Relaxed structures: USbTe

One point defect at a time was put into USbTe: Sb vacancy; Sb-on-Te antisite; Te interstitial. The perfect cell has 24 atoms. In each cell the atoms and the lattice relaxed.

USbTe (P4/nmm), spin-polarized, relaxed in BEEF-vdW (VASP):
{"group": "P4/nmm", "origin": 2, "cell": {"a": 4.365, "c": 9.252}, "sites": [["Sb", "2a", 0.25, 0.75, 0], ["Te", "2c", 0.25, 0.25, 0.6296], ["U", "2c", 0.25, 0.25, 0.2694]]}

A neutral Sb vacancy in USbTe (P4/nmm), 24-atom cell, spin-polarized, relaxed in PBEsol (our DFT code):
{"group": "I-4m2", "cell": {"a": 8.417, "c": 17.638}, "sites": [["Sb", "2b", 0, 0, 0.5], ["Sb", "4f", 0, 0.5, 0.0008], ["Sb", "8g", 0.2368, 0.2368, 0], ["Te", "8i", 0, 0.247, 0.1813], ["Te", "8i", 0, 0.2485, 0.6826], ["U", "8i", 0, 0.2499, 0.3629], ["U", "8i", 0, 0.2544, 0.8621]]}

A neutral Sb vacancy in USbTe (P4/nmm), 24-atom cell, spin-polarized, relaxed in BEEF-vdW (VASP):
{"group": "I-4m2", "cell": {"a": 8.666, "c": 18.537}, "sites": [["Sb", "2b", 0, 0, 0.5], ["Sb", "4f", 0, 0.5, 0.0005], ["Sb", "8g", 0.2404, 0.2404, 0], ["Te", "8i", 0, 0.2475, 0.1842], ["Te", "8i", 0, 0.2489, 0.6857], ["U", "8i", 0, 0.2497, 0.3656], ["U", "8i", 0, 0.255, 0.865]]}

A neutral Sb-on-Te antisite in USbTe (P4/nmm), 24-atom cell, spin-polarized, relaxed in BEEF-vdW (VASP):
{"group": "I4mm", "cell": {"a": 8.718, "c": 18.417}, "sites": [["Sb", "2a", 0, 0, 0.3178], ["Sb", "8d", 0, 0.25, 0.9999], ["Sb", "8d", 0, 0.25, 0.4997], ["Te", "2a", 0, 0, 0.815], ["Te", "4b", 0, 0.5, 0.315], ["Te", "8c", 0.2499, 0.2499, 0.6849], ["U", "2a", 0, 0, 0.1369], ["U", "2a", 0, 0, 0.6349], ["U", "4b", 0, 0.5, 0.135], ["U", "8c", 0.248, 0.248, 0.3643]]}
